Pu4YCo3 (I4/mcm)

Pu4YCo3 was built from Pu4CeCo3 (I4/mcm) by replacing Ce by Y.

How was it computed?
Our DFT code relaxed the cell in PBEsol, with our DFT code's soft PAW datasets, plane waves to 420 eV, Gaussian smearing of 0.1 eV. That geometry also served for PBEsol+SOC (VASP).

Computing times, on virtual CPUs of a shared AMD EPYC server
Method | k-points | One run
PBEsol (our DFT code) | 6×6×6 | 2.3 min on 12 CPUs
PBEsol+SOC (VASP) | 6×6×6 | not given
r2SCAN (our DFT code) | 6×6×6 | 60 s on 16 CPUs
One run is the wall time to compute the 16-atom cell from scratch, at fixed geometry with those k-points, plus any analysis of its bands, orbitals and charges, which differs between methods.

A machine-learned potential finds that this structure, once disturbed, distorts and gains at least 11 meV per atom. In compounds of U, Np and Pu the orbital moment opposes the spin and is usually the larger, so a spin moment doesn't compare with a measured moment. Several 5f metals to which DFT gives moments, such as δ-Pu and UAl2, really have no magnetic order. Spin-orbit coupling is strong in a 5f shell, and a method leaves it out unless its name or settings say otherwise. Spin-orbit coupling splits 5f bands by about 1 eV, so the gaps, masses and densities of states of a method without it are rough. PBEsol: Without a Hubbard U, the 5f levels lie too near the Fermi level, and PBEsol's volumes for magnetic 5f compounds are typically 4 to 5% below the measured ones. PBEsol+SOC: Without a Hubbard U, the 5f levels lie too near the Fermi level. The density of states is a broadened average over interpolated bands, and can be 20% or more from the value at the Fermi level itself. The spins were started parallel, and another order may lie lower.

Where are the atoms?
The crystal is tetragonal (I4/mcm). Its primitive cell in POSCAR format:
Pu4YCo3
1.0
-5.0926 5.0926 2.9332
5.0926 -5.0926 2.9332
5.0926 5.0926 -2.9332
Co Y Pu
6 2 8
Direct
0.1639 0.6639 0.8278
0.6639 0.8361 0.5
0.8361 0.3361 0.1722
0.3361 0.1639 0.5
0.75 0.75 0
0.25 0.25 0
0.25 0.75 0.5
0.75 0.25 0.5
0.7134 0.5855 0.2989
0.5855 0.2866 0.8722
0.2866 0.4145 0.7011
0.4145 0.7134 0.1278
0.7866 0.0855 0.8722
0.9145 0.7866 0.7011
0.2134 0.9145 0.1278
0.0855 0.2134 0.2989

What does the calculation predict?
Property | Method and value
Spin moment per atom (μB) | PBEsol+SOC gives 2.20
Density of states within 0.4 eV of E_F (states/eV per atom) | PBEsol+SOC gives 2.66

What is known of its stability?
At 0 K, the machine-learned potential SevenNet-0 finds it unstable, with imaginary vibration at the zone centre (down to 115i cm⁻¹).